Relaxed structures: BaCu2O2

In BaCu2O2, a fraction x of the Ba atoms was replaced by Pb. Every composition used one cell of 10 atoms with 2 of these sites, and the atoms and the lattice relaxed.

BaCu2O2 (I41/amd), relaxed in SG4 (VASP):
{"group": "I4_1/amd", "origin": 2, "cell": {"a": 5.663, "c": 9.992}, "sites": [["Ba", "4b", 0, 0.25, 0.375], ["Cu", "8c", 0, 0, 0], ["O", "8e", 0, 0.25, 0.1159]]}

BaPbCu4O4 (I-4m2), unstable to distortion according to a learned potential, relaxed in HSE06 (VASP) (doubtful: two programs disagree under PBEsol):
{"group": "I-4m2", "cell": {"a": 5.661, "c": 9.94}, "sites": [["Ba", "2b", 0, 0, 0.5], ["Cu", "8i", 0, 0.2478, 0.1204], ["O", "4e", 0, 0, 0.2393], ["O", "4f", 0, 0.5, 0.0026], ["Pb", "2d", 0, 0.5, 0.75]]}

BaPbCu4O4 (I-4m2), unstable to distortion according to a learned potential, relaxed in PBEsol (VASP) (doubtful: two programs disagree under PBEsol):
{"group": "I-4m2", "cell": {"a": 5.579, "c": 9.884}, "sites": [["Ba", "2b", 0, 0, 0.5], ["Cu", "8i", 0, 0.2452, 0.119], ["O", "4e", 0, 0, 0.2402], ["O", "4f", 0, 0.5, 0.0025], ["Pb", "2d", 0, 0.5, 0.75]]}

BaPbCu4O4 (I-4m2), unstable to distortion according to a learned potential, relaxed in r2SCAN (VASP) (doubtful: two programs disagree under PBEsol):
{"group": "I-4m2", "cell": {"a": 5.633, "c": 9.94}, "sites": [["Ba", "2b", 0, 0, 0.5], ["Cu", "8i", 0, 0.2456, 0.1185], ["O", "4e", 0, 0, 0.2384], ["O", "4f", 0, 0.5, 0.0026], ["Pb", "2d", 0, 0.5, 0.75]]}

BaPbCu4O4 (I-4m2), unstable to distortion according to a learned potential, relaxed in SG4 (VASP):
{"group": "I-4m2", "cell": {"a": 5.567, "c": 9.907}, "sites": [["Ba", "2b", 0, 0, 0.5], ["Cu", "8i", 0, 0.2458, 0.1199], ["O", "4e", 0, 0, 0.2413], ["O", "4f", 0, 0.5, 0.0021], ["Pb", "2d", 0, 0.5, 0.75]]}

PbCu2O2 (I41/amd), unstable to distortion according to a learned potential, relaxed in HSE06 (VASP):
{"group": "I4_1/amd", "origin": 2, "cell": {"a": 5.532, "c": 9.915}, "sites": [["Cu", "8c", 0, 0, 0], ["O", "8e", 0, 0.25, 0.1224], ["Pb", "4b", 0, 0.25, 0.375]]}

PbCu2O2 (I41/amd), unstable to distortion according to a learned potential, relaxed in PBEsol (VASP):
{"group": "I4_1/amd", "origin": 2, "cell": {"a": 5.451, "c": 9.893}, "sites": [["Cu", "8c", 0, 0, 0], ["O", "8e", 0, 0.25, 0.1225], ["Pb", "4b", 0, 0.25, 0.375]]}

PbCu2O2 (I41/amd), unstable to distortion according to a learned potential, relaxed in SG4 (VASP):
{"group": "I4_1/amd", "origin": 2, "cell": {"a": 5.436, "c": 9.921}, "sites": [["Cu", "8c", 0, 0, 0], ["O", "8e", 0, 0.25, 0.1232], ["Pb", "4b", 0, 0.25, 0.375]]}
